Relaxed structures from a DFT study of Ge on S's site in MoS2 (P63/mmc)

They can include metastable forms and reference structures, such as a clean host or a free molecule. Learned potentials proposed many of the starting structures, and made any amorphous part.

A periodic cell (GeMo18S35, charge -2), relaxed in r2SCAN+rVV10:
54
Lattice="9.5196 0 0 4.7598 8.2442 0 0 0 12.4361" pbc="T T T"
S 1.586 0.917 1.566
S 4.762 0.915 1.567
S 7.937 0.917 1.567
S 3.173 3.66 1.567
S 6.352 3.659 1.565
S 9.523 3.66 1.565
S 4.761 6.414 1.565
S 7.932 6.409 1.567
S 11.11 6.41 1.565
Mo 3.169 1.824 3.123
Mo 6.346 1.825 3.122
Mo 9.518 1.827 3.125
Mo 4.761 4.577 3.113
Mo 7.934 4.57 3.12
Mo 11.103 4.572 3.122
Mo 6.342 7.326 3.12
Mo 9.518 7.322 3.121
Mo 12.692 7.325 3.119
S 1.579 0.92 4.694
S 4.763 0.91 4.679
S 7.944 0.918 4.695
S 9.523 3.649 4.691
S 3.183 3.664 4.675
S 6.345 3.663 4.675
S 4.761 6.407 4.677
S 7.938 6.411 4.675
S 11.108 6.411 4.678
Ge 9.522 1.83 7.46
S 3.152 1.827 7.762
S 6.365 1.83 7.758
S 4.756 4.574 7.763
S 7.935 4.567 7.775
S 11.095 4.562 7.766
S 6.338 7.329 7.774
S 9.519 7.324 7.784
S 12.702 7.338 7.761
Mo 1.605 0.905 9.331
Mo 4.769 0.927 9.322
Mo 7.931 0.913 9.328
Mo 3.181 3.666 9.313
Mo 6.341 3.666 9.316
Mo 9.523 3.685 9.334
Mo 4.761 6.402 9.316
Mo 7.932 6.411 9.332
Mo 11.12 6.412 9.324
S 9.522 1.83 10.835
S 3.181 1.836 10.872
S 6.343 1.839 10.874
S 4.755 4.571 10.872
S 7.912 4.573 10.874
S 11.121 4.579 10.873
S 6.332 7.309 10.875
S 9.524 7.328 10.867
S 12.702 7.316 10.876

A periodic cell (GeMo18S35, atomic moments summing to 1.6 μB), relaxed in r2SCAN+rVV10:
54
Lattice="9.5196 0 0 4.7598 8.2442 0 0 0 12.4361" pbc="T T T"
S 1.595 0.913 1.591
S 4.763 0.915 1.597
S 7.932 0.912 1.591
S 3.177 3.663 1.598
S 6.349 3.662 1.597
S 9.524 3.668 1.59
S 4.763 6.41 1.597
S 7.936 6.41 1.597
S 11.11 6.411 1.597
Mo 9.52 1.828 3.137
Mo 3.172 1.827 3.154
Mo 6.347 1.828 3.154
Mo 4.76 4.575 3.155
Mo 7.933 4.573 3.152
Mo 11.106 4.575 3.154
Mo 6.345 7.324 3.152
Mo 9.519 7.324 3.153
Mo 12.693 7.323 3.154
S 1.576 0.921 4.705
S 4.763 0.915 4.706
S 7.95 0.922 4.706
S 9.522 3.648 4.705
S 3.177 3.663 4.707
S 6.35 3.663 4.707
S 4.764 6.41 4.706
S 7.937 6.411 4.706
S 11.109 6.411 4.706
Ge 9.467 1.784 7.438
S 3.17 1.839 7.735
S 6.333 1.824 7.723
S 4.763 4.578 7.743
S 7.944 4.563 7.744
S 11.112 4.564 7.738
S 6.342 7.342 7.742
S 9.515 7.322 7.75
S 12.681 7.319 7.724
Mo 1.62 0.937 9.3
Mo 4.762 0.923 9.296
Mo 7.91 0.906 9.282
Mo 6.353 3.648 9.284
Mo 3.175 3.661 9.293
Mo 9.55 3.678 9.304
Mo 4.752 6.422 9.282
Mo 7.934 6.411 9.296
Mo 11.115 6.407 9.295
S 9.516 1.826 10.806
S 4.77 4.583 10.833
S 6.341 7.328 10.848
S 9.515 7.321 10.845
S 12.698 7.316 10.85
S 3.184 1.835 10.863
S 6.34 1.836 10.852
S 7.933 4.573 10.851
S 11.116 4.581 10.863

A periodic cell (GeMo18S35, charge +2, atomic moments summing to 3.3 μB), relaxed in r2SCAN+rVV10:
54
Lattice="9.5196 0 0 4.7598 8.2442 0 0 0 12.4361" pbc="T T T"
S 1.596 0.912 1.582
S 4.763 0.916 1.592
S 7.931 0.913 1.584
S 3.176 3.663 1.591
S 6.348 3.664 1.59
S 9.524 3.668 1.584
S 4.763 6.413 1.589
S 7.934 6.411 1.591
S 11.111 6.412 1.592
Mo 3.17 1.826 3.142
Mo 6.344 1.827 3.14
Mo 9.518 1.825 3.119
Mo 4.757 4.574 3.14
Mo 7.929 4.571 3.137
Mo 11.105 4.573 3.14
Mo 6.341 7.322 3.139
Mo 9.517 7.32 3.138
Mo 12.692 7.322 3.14
S 1.573 0.922 4.684
S 4.764 0.914 4.688
S 7.954 0.923 4.684
S 9.522 3.643 4.685
S 3.179 3.664 4.687
S 6.35 3.663 4.688
S 4.764 6.409 4.688
S 7.937 6.409 4.688
S 11.11 6.41 4.689
Ge 9.507 1.811 7.235
S 3.146 1.829 7.762
S 6.368 1.835 7.759
S 4.76 4.581 7.781
S 7.932 4.562 7.758
S 11.096 4.557 7.761
S 6.332 7.337 7.76
S 9.515 7.321 7.758
S 12.708 7.34 7.76
Mo 1.588 0.911 9.336
Mo 4.767 0.921 9.301
Mo 7.945 0.922 9.328
Mo 3.164 3.657 9.318
Mo 6.369 3.659 9.317
Mo 9.518 3.667 9.327
Mo 4.768 6.434 9.32
Mo 7.934 6.411 9.311
Mo 11.116 6.412 9.303
S 9.518 1.829 10.84
S 9.521 7.324 10.842
S 3.175 1.818 10.866
S 6.345 1.816 10.867
S 4.764 4.576 10.853
S 7.941 4.581 10.874
S 11.097 4.578 10.867
S 6.357 7.323 10.875
S 12.681 7.327 10.867

A periodic cell (GeMo18S35, charge -1, atomic moments summing to 0.7 μB), relaxed in r2SCAN+rVV10:
54
Lattice="9.5196 0 0 4.7598 8.2442 0 0 0 12.4361" pbc="T T T"
S 1.591 0.912 1.574
S 4.763 0.914 1.576
S 7.933 0.912 1.574
S 3.175 3.661 1.578
S 6.349 3.66 1.577
S 9.523 3.664 1.573
S 4.762 6.409 1.577
S 7.935 6.409 1.576
S 11.11 6.41 1.576
Mo 3.172 1.825 3.135
Mo 6.347 1.825 3.134
Mo 9.52 1.827 3.125
Mo 4.759 4.573 3.134
Mo 7.933 4.572 3.132
Mo 11.105 4.574 3.134
Mo 6.345 7.323 3.132
Mo 9.519 7.323 3.132
Mo 12.693 7.323 3.134
S 1.579 0.918 4.693
S 4.763 0.912 4.688
S 7.947 0.919 4.694
S 3.176 3.661 4.689
S 6.349 3.661 4.688
S 9.522 3.651 4.692
S 4.763 6.409 4.688
S 7.937 6.409 4.686
S 11.109 6.409 4.688
Ge 9.523 1.831 7.559
S 3.173 1.826 7.737
S 6.344 1.828 7.734
S 4.758 4.575 7.738
S 7.926 4.581 7.744
S 11.105 4.577 7.739
S 6.349 7.315 7.742
S 12.691 7.322 7.735
S 9.52 7.324 7.758
Mo 1.622 0.893 9.293
Mo 4.767 0.925 9.302
Mo 7.913 0.902 9.288
Mo 3.181 3.665 9.288
Mo 6.343 3.663 9.29
Mo 9.522 3.703 9.295
Mo 4.761 6.405 9.289
Mo 7.932 6.41 9.308
Mo 11.12 6.41 9.303
S 9.523 1.829 10.792
S 4.757 4.573 10.847
S 3.182 1.838 10.853
S 6.343 1.84 10.854
S 7.914 4.575 10.854
S 11.122 4.578 10.853
S 6.336 7.308 10.853
S 9.522 7.325 10.852
S 12.704 7.314 10.853

A periodic cell (GeMo18S35, charge +1, atomic moments summing to 0.8 μB), relaxed in r2SCAN+rVV10:
54
Lattice="9.5196 0 0 4.7598 8.2442 0 0 0 12.4361" pbc="T T T"
S 1.597 0.907 1.611
S 4.763 0.913 1.625
S 7.927 0.906 1.614
S 3.175 3.658 1.623
S 6.346 3.655 1.622
S 9.522 3.669 1.607
S 4.76 6.404 1.624
S 7.934 6.408 1.622
S 11.109 6.408 1.624
Mo 3.169 1.823 3.183
Mo 6.347 1.823 3.185
Mo 9.519 1.827 3.15
Mo 4.757 4.569 3.183
Mo 7.93 4.569 3.176
Mo 11.102 4.571 3.18
Mo 6.341 7.321 3.179
Mo 9.517 7.321 3.18
Mo 12.691 7.321 3.184
S 1.564 0.927 4.723
S 4.761 0.912 4.729
S 7.964 0.929 4.728
S 9.52 3.639 4.72
S 3.174 3.66 4.726
S 6.352 3.66 4.727
S 4.763 6.409 4.726
S 7.934 6.408 4.724
S 11.107 6.409 4.727
Ge 9.537 1.867 7.367
S 3.152 1.816 7.709
S 6.369 1.826 7.713
S 4.756 4.572 7.713
S 7.919 4.583 7.708
S 11.097 4.576 7.706
S 6.337 7.304 7.705
S 9.519 7.326 7.715
S 12.707 7.32 7.706
Mo 3.169 3.66 9.249
Mo 1.574 0.872 9.257
Mo 4.764 0.925 9.253
Mo 7.971 0.899 9.255
Mo 6.353 3.664 9.255
Mo 9.505 3.697 9.251
Mo 4.764 6.413 9.259
Mo 7.935 6.413 9.263
Mo 11.117 6.413 9.255
S 3.164 1.825 10.807
S 6.358 1.825 10.81
S 9.524 1.837 10.781
S 4.754 4.568 10.809
S 7.917 4.58 10.822
S 11.109 4.58 10.811
S 6.346 7.313 10.829
S 9.524 7.333 10.809
S 12.693 7.325 10.821

A periodic cell (GeMo18S35, charge +1, atomic moments summing to 2.5 μB), relaxed in r2SCAN+rVV10:
54
Lattice="9.5196 0 0 4.7598 8.2442 0 0 0 12.4361" pbc="T T T"
S 1.595 0.912 1.586
S 4.762 0.914 1.595
S 7.93 0.911 1.586
S 3.175 3.661 1.593
S 6.349 3.661 1.591
S 9.523 3.668 1.584
S 4.762 6.409 1.592
S 7.936 6.41 1.594
S 11.109 6.41 1.594
Mo 6.345 1.827 3.149
Mo 9.519 1.827 3.129
Mo 4.758 4.573 3.149
Mo 7.93 4.572 3.147
Mo 11.106 4.574 3.15
Mo 6.343 7.322 3.147
Mo 12.693 7.321 3.149
Mo 3.172 1.827 3.151
Mo 9.518 7.323 3.151
S 1.574 0.922 4.692
S 4.764 0.915 4.7
S 7.95 0.922 4.693
S 9.521 3.647 4.691
S 3.178 3.664 4.698
S 6.349 3.664 4.698
S 4.763 6.409 4.698
S 7.936 6.41 4.699
S 11.11 6.412 4.7
Ge 9.506 1.816 7.258
S 6.368 1.833 7.747
S 7.937 4.56 7.749
S 11.095 4.554 7.749
S 6.333 7.335 7.749
S 9.516 7.322 7.746
S 12.708 7.338 7.746
S 3.147 1.828 7.751
S 4.761 4.576 7.76
Mo 1.583 0.911 9.324
Mo 4.764 0.92 9.292
Mo 7.952 0.923 9.315
Mo 3.164 3.658 9.301
Mo 6.365 3.657 9.301
Mo 9.517 3.662 9.325
Mo 4.764 6.427 9.302
Mo 7.935 6.412 9.301
Mo 11.112 6.411 9.293
S 4.763 4.58 10.847
S 9.521 7.326 10.844
S 3.178 1.825 10.864
S 6.346 1.822 10.861
S 9.519 1.829 10.854
S 7.934 4.583 10.871
S 11.104 4.582 10.865
S 6.351 7.324 10.872
S 12.686 7.328 10.862

A periodic cell (GeMo38S75, atomic moments summing to 1.6 μB), relaxed in r2SCAN+rVV10:
114
Lattice="-11.1062 -8.2442 0 1.5866 -13.7404 0 -3.1732 -5.4962 12.4361" pbc="T T T"
S -7.931 -21.07 1.549
S -9.521 -18.319 1.549
S -7.934 -15.575 1.549
S -4.761 -15.572 1.548
S -1.585 -15.572 1.55
S -9.522 -12.826 1.549
S -6.348 -12.826 1.546
S -7.936 -10.076 1.549
S -4.763 -10.075 1.548
S -6.349 -7.327 1.549
S -3.175 -7.329 1.548
S -4.762 -4.58 1.547
S -1.587 -4.581 1.548
S -6.347 -18.321 1.55
S -3.173 -12.823 1.55
S -0.004 -12.826 1.551
S -11.108 -10.077 1.551
S -1.588 -10.077 1.551
S -0.002 -7.332 1.55
Mo -9.521 -20.153 3.099
Mo -6.347 -20.151 3.107
Mo -7.934 -17.406 3.107
Mo -4.761 -17.404 3.105
Mo -9.521 -14.658 3.104
Mo -6.348 -14.657 3.103
Mo -3.175 -14.656 3.104
Mo -0.001 -14.658 3.109
Mo -11.108 -11.91 3.105
Mo -7.934 -11.909 3.103
Mo -4.763 -11.909 3.103
Mo -1.589 -11.908 3.109
Mo -9.521 -9.161 3.107
Mo -6.349 -9.16 3.104
Mo -3.176 -9.16 3.105
Mo -0.002 -9.162 3.108
Mo -4.761 -6.412 3.103
Mo -1.588 -6.413 3.104
Mo -3.175 -3.665 3.103
S -7.94 -21.065 4.661
S -9.52 -18.331 4.661
S -6.345 -18.319 4.661
S -3.174 -18.321 4.658
S -11.108 -15.573 4.66
S -7.934 -15.572 4.66
S -4.761 -15.572 4.659
S -1.59 -15.575 4.659
S -9.52 -12.827 4.659
S -6.349 -12.825 4.658
S -3.179 -12.825 4.659
S 0.006 -12.821 4.662
S -11.107 -10.081 4.661
S -7.933 -10.078 4.659
S -4.763 -10.077 4.659
S -1.591 -10.075 4.661
S -6.345 -7.329 4.66
S -3.175 -7.328 4.658
S -1.589 -4.582 4.659
Ge -9.553 -20.23 7.499
S -11.123 -22.899 7.762
S -6.324 -20.142 7.759
S -11.103 -17.437 7.774
S -7.927 -17.424 7.774
S -4.757 -17.404 7.779
S -1.588 -17.407 7.772
S -12.693 -14.664 7.765
S -9.521 -14.666 7.767
S -6.348 -14.659 7.772
S -3.181 -14.657 7.778
S -11.11 -11.913 7.764
S -7.941 -11.908 7.765
S -4.773 -11.908 7.773
S -1.621 -11.909 7.76
S -6.349 -9.158 7.77
S -3.182 -9.161 7.772
S -9.524 -9.138 7.762
S -4.755 -6.41 7.773
Mo -9.527 -23.814 9.309
Mo -11.16 -21.066 9.321
Mo -7.89 -21.045 9.321
Mo -12.707 -18.337 9.322
Mo -9.509 -18.312 9.34
Mo -6.34 -18.332 9.33
Mo -3.168 -18.322 9.33
Mo -11.11 -15.583 9.319
Mo -7.932 -15.578 9.323
Mo -4.763 -15.572 9.331
Mo -1.591 -15.577 9.329
Mo -12.693 -12.83 9.321
Mo -9.523 -12.829 9.317
Mo -6.358 -12.825 9.325
Mo -3.192 -12.823 9.333
Mo -7.94 -10.076 9.32
Mo -4.77 -10.076 9.327
Mo -6.338 -7.324 9.329
Mo -3.171 -7.33 9.325
S -9.523 -20.16 10.833
S -11.102 -22.911 10.878
S -7.942 -22.898 10.87
S -12.722 -20.142 10.894
S -6.328 -20.148 10.896
S -11.112 -17.41 10.885
S -7.931 -17.402 10.894
S -4.757 -17.405 10.886
S -1.581 -17.408 10.884
S -12.688 -14.662 10.878
S -9.524 -14.662 10.873
S -6.354 -14.655 10.883
S -3.177 -14.659 10.886
S -11.107 -11.904 10.868
S -7.946 -11.905 10.876
S -4.779 -11.907 10.885
S -6.357 -9.161 10.879
S -3.179 -9.162 10.879
S -4.751 -6.413 10.884

A periodic cell (GeMo38S75, charge -2), relaxed in r2SCAN+rVV10:
114
Lattice="-11.1062 -8.2442 0 1.5866 -13.7404 0 -3.1732 -5.4962 12.4361" pbc="T T T"
S -7.936 -21.069 1.56
S -9.521 -18.323 1.559
S -6.349 -18.323 1.561
S -7.934 -15.575 1.558
S -4.762 -15.573 1.558
S -1.587 -15.573 1.56
S -9.521 -12.826 1.56
S -6.348 -12.826 1.559
S -3.173 -12.824 1.561
S 0 -12.825 1.56
S -11.108 -10.076 1.561
S -7.936 -10.077 1.561
S -4.763 -10.078 1.56
S -1.587 -10.078 1.561
S -6.35 -7.329 1.561
S -3.176 -7.329 1.56
S -0.002 -7.332 1.56
S -4.761 -4.581 1.559
S -1.588 -4.582 1.56
Mo -9.521 -20.154 3.119
Mo -6.35 -20.154 3.117
Mo -7.936 -17.407 3.115
Mo -4.761 -17.405 3.114
Mo -9.521 -14.659 3.116
Mo -6.349 -14.658 3.115
Mo -3.175 -14.657 3.116
Mo -0.001 -14.656 3.117
Mo -11.108 -11.911 3.115
Mo -7.935 -11.91 3.116
Mo -4.762 -11.91 3.116
Mo -1.587 -11.91 3.117
Mo -9.522 -9.16 3.117
Mo -6.349 -9.162 3.117
Mo -3.176 -9.161 3.115
Mo -0.001 -9.163 3.116
Mo -4.762 -6.413 3.116
Mo -1.588 -6.414 3.116
Mo -3.175 -3.666 3.116
S -7.94 -21.066 4.682
S -9.521 -18.328 4.681
S -6.347 -18.32 4.673
S -3.175 -18.321 4.672
S -11.107 -15.575 4.673
S -7.936 -15.575 4.673
S -4.761 -15.574 4.672
S -1.588 -15.572 4.673
S -9.522 -12.827 4.672
S -6.348 -12.826 4.672
S -3.174 -12.826 4.673
S 0.004 -12.822 4.682
S -11.108 -10.079 4.674
S -7.935 -10.077 4.674
S -4.761 -10.077 4.672
S -1.59 -10.077 4.674
S -6.35 -7.33 4.674
S -3.176 -7.33 4.672
S -1.587 -4.582 4.672
Ge -9.52 -20.151 7.477
S -11.094 -22.883 7.769
S -6.37 -20.15 7.769
S -11.099 -17.423 7.77
S -7.942 -17.422 7.769
S -4.756 -17.4 7.765
S -1.581 -17.402 7.764
S -12.695 -14.664 7.765
S -9.52 -14.67 7.772
S -6.344 -14.66 7.765
S -3.163 -14.649 7.77
S -11.106 -11.916 7.766
S -7.939 -11.91 7.766
S -4.76 -11.904 7.765
S -1.567 -11.906 7.768
S -6.36 -9.155 7.771
S -3.181 -9.158 7.766
S -9.533 -9.145 7.77
S -4.768 -6.408 7.764
Mo -9.521 -23.827 9.322
Mo -11.117 -21.074 9.343
Mo -7.924 -21.076 9.344
Mo -12.704 -18.316 9.321
Mo -9.521 -18.307 9.344
Mo -6.339 -18.314 9.321
Mo -3.17 -18.317 9.318
Mo -11.112 -15.577 9.326
Mo -7.927 -15.575 9.326
Mo -4.753 -15.568 9.32
Mo -1.58 -15.575 9.325
Mo -12.693 -12.829 9.319
Mo -9.521 -12.833 9.321
Mo -6.347 -12.824 9.318
Mo -3.174 -12.817 9.325
Mo -7.94 -10.081 9.326
Mo -4.768 -10.072 9.32
Mo -6.35 -7.321 9.325
Mo -3.181 -7.326 9.319
S -11.099 -22.917 10.885
S -7.942 -22.92 10.885
S -9.521 -20.152 10.857
S -12.706 -20.137 10.884
S -6.337 -20.136 10.885
S -11.127 -17.403 10.885
S -7.914 -17.401 10.885
S -4.752 -17.399 10.876
S -1.584 -17.407 10.874
S -12.699 -14.659 10.875
S -9.52 -14.664 10.876
S -6.34 -14.654 10.874
S -3.168 -14.652 10.874
S -11.107 -11.919 10.877
S -7.935 -11.916 10.875
S -4.765 -11.904 10.874
S -6.354 -9.157 10.875
S -3.184 -9.156 10.876
S -4.762 -6.407 10.875

A periodic cell (GeMo38S75, charge -1, atomic moments summing to 0.7 μB), relaxed in r2SCAN+rVV10:
114
Lattice="-11.1062 -8.2442 0 1.5866 -13.7404 0 -3.1732 -5.4962 12.4361" pbc="T T T"
S -7.933 -21.07 1.566
S -9.521 -18.32 1.565
S -6.349 -18.322 1.566
S -7.934 -15.575 1.562
S -4.761 -15.573 1.561
S -1.586 -15.572 1.564
S -9.521 -12.825 1.562
S -6.348 -12.826 1.56
S -3.173 -12.824 1.564
S -0.003 -12.826 1.566
S -11.107 -10.076 1.566
S -7.936 -10.076 1.564
S -4.762 -10.076 1.563
S -1.587 -10.078 1.566
S -6.349 -7.328 1.564
S -3.175 -7.329 1.563
S -0.001 -7.331 1.563
S -4.761 -4.58 1.562
S -1.588 -4.58 1.562
Mo -9.52 -20.152 3.118
Mo -6.348 -20.152 3.124
Mo -7.933 -17.405 3.123
Mo -4.761 -17.404 3.12
Mo -9.52 -14.657 3.119
Mo -6.347 -14.656 3.118
Mo -3.174 -14.656 3.119
Mo 0 -14.656 3.124
Mo -11.107 -11.909 3.12
Mo -7.934 -11.908 3.118
Mo -4.761 -11.909 3.118
Mo -1.587 -11.908 3.124
Mo -9.521 -9.16 3.124
Mo -6.348 -9.16 3.12
Mo -3.174 -9.16 3.12
Mo -0.001 -9.161 3.124
Mo -4.761 -6.412 3.12
Mo -1.587 -6.412 3.119
Mo -3.174 -3.664 3.119
S -7.941 -21.066 4.683
S -9.52 -18.329 4.682
S -6.346 -18.32 4.679
S -3.174 -18.321 4.676
S -11.107 -15.572 4.676
S -7.934 -15.572 4.676
S -4.761 -15.572 4.676
S -1.59 -15.574 4.677
S -9.52 -12.826 4.675
S -6.348 -12.825 4.674
S -3.176 -12.826 4.676
S 0.005 -12.822 4.683
S -11.107 -10.079 4.679
S -7.933 -10.079 4.676
S -4.761 -10.078 4.676
S -1.59 -10.076 4.679
S -6.346 -7.33 4.677
S -3.174 -7.329 4.676
S -1.588 -4.581 4.675
Ge -9.52 -20.15 7.59
S -11.109 -22.909 7.748
S -6.34 -20.15 7.748
S -11.113 -17.399 7.749
S -7.927 -17.397 7.749
S -1.597 -11.905 7.748
S -9.519 -9.168 7.749
S -4.751 -17.398 7.754
S -1.584 -17.407 7.755
S -12.697 -14.657 7.755
S -9.52 -14.662 7.761
S -6.343 -14.654 7.756
S -3.169 -14.652 7.759
S -11.106 -11.92 7.754
S -7.937 -11.914 7.757
S -4.765 -11.904 7.756
S -6.354 -9.159 7.76
S -3.185 -9.155 7.755
S -4.76 -6.409 7.755
Mo -9.521 -23.83 9.303
Mo -11.148 -21.091 9.307
Mo -7.894 -21.092 9.309
Mo -12.705 -18.315 9.303
Mo -9.521 -18.274 9.309
Mo -6.337 -18.315 9.303
Mo -3.171 -18.32 9.311
Mo -11.116 -15.571 9.315
Mo -7.926 -15.57 9.314
Mo -4.755 -15.57 9.31
Mo -1.585 -15.58 9.313
Mo -12.695 -12.829 9.311
Mo -9.522 -12.831 9.313
Mo -6.348 -12.825 9.312
Mo -3.182 -12.818 9.313
Mo -7.937 -10.087 9.315
Mo -4.767 -10.074 9.312
Mo -6.343 -7.323 9.313
Mo -3.178 -7.326 9.311
S -9.521 -20.152 10.8
S -11.101 -22.918 10.867
S -7.94 -22.92 10.869
S -12.708 -20.138 10.868
S -6.333 -20.137 10.869
S -11.127 -17.399 10.869
S -7.912 -17.399 10.868
S -4.756 -17.401 10.865
S -1.586 -17.407 10.868
S -12.699 -14.656 10.869
S -9.52 -14.662 10.867
S -6.341 -14.654 10.868
S -3.169 -14.653 10.866
S -11.108 -11.913 10.866
S -7.936 -11.915 10.87
S -4.766 -11.904 10.868
S -6.353 -9.158 10.867
S -3.179 -9.158 10.866
S -4.759 -6.409 10.868

A periodic cell (GeMo18S35, charge +1, net moment 3 μB), relaxed in HSE06:
54
Lattice="9.5196 0 0 4.7598 8.2442 0 0 0 12.4361" pbc="T T T"
S 1.594 0.91 1.605
S 4.761 0.913 1.614
S 7.929 0.91 1.605
S 3.174 3.66 1.612
S 6.348 3.66 1.61
S 9.522 3.667 1.603
S 4.761 6.408 1.611
S 7.935 6.409 1.613
S 11.108 6.409 1.613
Mo 6.345 1.827 3.149
Mo 9.519 1.827 3.129
Mo 4.758 4.573 3.149
Mo 7.93 4.572 3.147
Mo 11.106 4.574 3.15
Mo 6.343 7.321 3.147
Mo 12.693 7.321 3.149
Mo 3.171 1.827 3.151
Mo 9.518 7.323 3.151
S 1.572 0.92 4.673
S 4.762 0.914 4.682
S 7.948 0.921 4.674
S 9.52 3.646 4.672
S 3.177 3.663 4.679
S 6.347 3.663 4.679
S 4.762 6.408 4.679
S 7.934 6.409 4.68
S 11.108 6.41 4.681
Ge 9.508 1.817 7.277
S 3.149 1.829 7.77
S 6.369 1.834 7.766
S 4.762 4.577 7.779
S 7.939 4.561 7.768
S 11.096 4.555 7.768
S 6.335 7.336 7.768
S 9.517 7.324 7.765
S 12.709 7.339 7.765
Mo 1.583 0.911 9.324
Mo 4.764 0.92 9.292
Mo 7.953 0.923 9.315
Mo 3.164 3.658 9.301
Mo 6.365 3.658 9.301
Mo 9.517 3.663 9.325
Mo 4.764 6.427 9.302
Mo 7.935 6.412 9.301
Mo 11.113 6.411 9.293
S 3.179 1.827 10.845
S 6.348 1.824 10.842
S 9.521 1.83 10.835
S 4.765 4.581 10.828
S 11.106 4.584 10.846
S 9.523 7.327 10.825
S 12.688 7.33 10.843
S 7.935 4.584 10.852
S 6.352 7.325 10.853

A periodic cell (GeMo18S35), relaxed in HSE06:
54
Lattice="9.5196 0 0 4.7598 8.2442 0 0 0 12.4361" pbc="T T T"
S 1.593 0.912 1.608
S 4.763 0.915 1.614
S 7.931 0.912 1.61
S 3.176 3.662 1.614
S 6.348 3.662 1.613
S 9.523 3.666 1.608
S 4.762 6.409 1.613
S 7.935 6.41 1.613
S 11.11 6.41 1.614
Mo 3.171 1.827 3.149
Mo 6.346 1.827 3.15
Mo 9.519 1.827 3.135
Mo 4.758 4.574 3.149
Mo 7.931 4.573 3.147
Mo 11.105 4.574 3.149
Mo 6.344 7.322 3.147
Mo 9.518 7.323 3.147
Mo 12.693 7.322 3.15
S 1.578 0.919 4.68
S 4.762 0.914 4.68
S 7.949 0.921 4.681
S 9.521 3.649 4.68
S 3.176 3.662 4.681
S 6.349 3.663 4.681
S 4.763 6.409 4.681
S 7.936 6.41 4.679
S 11.108 6.41 4.68
Ge 9.462 1.779 7.478
S 6.332 1.826 7.747
S 12.683 7.318 7.748
S 3.173 1.839 7.758
S 4.763 4.578 7.768
S 7.942 4.565 7.767
S 11.113 4.567 7.762
S 6.344 7.339 7.764
S 9.517 7.322 7.775
Mo 1.629 0.93 9.305
Mo 4.763 0.924 9.3
Mo 7.904 0.904 9.291
Mo 6.353 3.649 9.289
Mo 3.176 3.661 9.297
Mo 9.548 3.691 9.311
Mo 4.754 6.423 9.286
Mo 7.936 6.412 9.299
Mo 11.116 6.408 9.3
S 3.187 1.837 10.847
S 6.338 1.839 10.837
S 9.52 1.828 10.784
S 4.77 4.584 10.814
S 7.932 4.576 10.836
S 11.12 4.583 10.848
S 6.343 7.327 10.832
S 9.517 7.322 10.827
S 12.7 7.314 10.834

A periodic cell (GeMo18S35, charge -1, net moment 1 μB), relaxed in HSE06:
54
Lattice="9.5196 0 0 4.7598 8.2442 0 0 0 12.4361" pbc="T T T"
S 1.59 0.912 1.593
S 4.762 0.914 1.595
S 7.933 0.912 1.593
S 3.175 3.66 1.596
S 6.348 3.66 1.595
S 9.522 3.663 1.592
S 4.761 6.408 1.595
S 7.934 6.408 1.595
S 11.109 6.408 1.595
Mo 3.17 1.825 3.131
Mo 6.346 1.825 3.131
Mo 9.518 1.825 3.124
Mo 4.758 4.572 3.131
Mo 7.932 4.571 3.13
Mo 11.104 4.572 3.131
Mo 6.343 7.322 3.13
Mo 9.518 7.321 3.129
Mo 12.692 7.321 3.131
S 1.58 0.916 4.668
S 4.762 0.912 4.663
S 7.944 0.917 4.669
S 3.175 3.66 4.665
S 6.348 3.66 4.664
S 9.521 3.651 4.668
S 4.762 6.408 4.664
S 7.936 6.409 4.662
S 11.108 6.409 4.663
Ge 9.524 1.832 7.601
S 3.177 1.826 7.758
S 6.344 1.828 7.755
S 4.76 4.576 7.759
S 7.927 4.585 7.764
S 11.107 4.581 7.76
S 6.351 7.314 7.762
S 9.52 7.324 7.783
S 12.691 7.321 7.756
Mo 1.632 0.889 9.301
Mo 4.768 0.926 9.304
Mo 7.905 0.897 9.298
Mo 3.182 3.666 9.288
Mo 6.344 3.664 9.29
Mo 9.523 3.715 9.302
Mo 4.763 6.406 9.29
Mo 7.932 6.41 9.31
Mo 11.122 6.411 9.305
S 3.186 1.842 10.835
S 6.34 1.843 10.837
S 9.524 1.83 10.77
S 4.758 4.574 10.825
S 7.911 4.577 10.837
S 11.127 4.579 10.835
S 6.335 7.305 10.837
S 9.523 7.326 10.831
S 12.705 7.311 10.837

A periodic cell (GeMo18S35, charge -2), relaxed in HSE06:
54
Lattice="9.5196 0 0 4.7598 8.2442 0 0 0 12.4361" pbc="T T T"
S 1.585 0.916 1.585
S 4.761 0.914 1.586
S 7.936 0.916 1.585
S 3.172 3.659 1.586
S 6.351 3.658 1.584
S 9.522 3.659 1.584
S 4.76 6.413 1.584
S 7.93 6.407 1.586
S 11.108 6.409 1.584
Mo 3.169 1.824 3.123
Mo 6.346 1.825 3.122
Mo 9.518 1.827 3.125
Mo 4.761 4.576 3.113
Mo 7.933 4.57 3.12
Mo 11.103 4.572 3.122
Mo 6.342 7.326 3.12
Mo 9.518 7.321 3.121
Mo 12.692 7.325 3.119
S 1.577 0.918 4.675
S 4.761 0.909 4.66
S 7.942 0.917 4.676
S 9.521 3.648 4.672
S 3.181 3.663 4.655
S 6.343 3.662 4.657
S 4.76 6.405 4.658
S 7.937 6.41 4.656
S 11.107 6.41 4.659
Ge 9.523 1.831 7.479
S 3.154 1.828 7.781
S 6.367 1.831 7.777
S 4.758 4.575 7.782
S 7.936 4.569 7.794
S 11.096 4.563 7.785
S 6.34 7.33 7.793
S 9.521 7.325 7.803
S 12.703 7.339 7.78
Mo 1.605 0.906 9.331
Mo 4.769 0.927 9.322
Mo 7.931 0.913 9.328
Mo 3.181 3.666 9.313
Mo 6.341 3.666 9.316
Mo 9.523 3.685 9.334
Mo 4.761 6.403 9.317
Mo 7.932 6.411 9.332
Mo 11.121 6.412 9.324
S 9.523 1.831 10.816
S 9.525 7.329 10.848
S 3.183 1.838 10.853
S 6.345 1.84 10.855
S 4.756 4.572 10.854
S 7.914 4.574 10.856
S 11.122 4.58 10.854
S 6.333 7.311 10.856
S 12.703 7.317 10.857
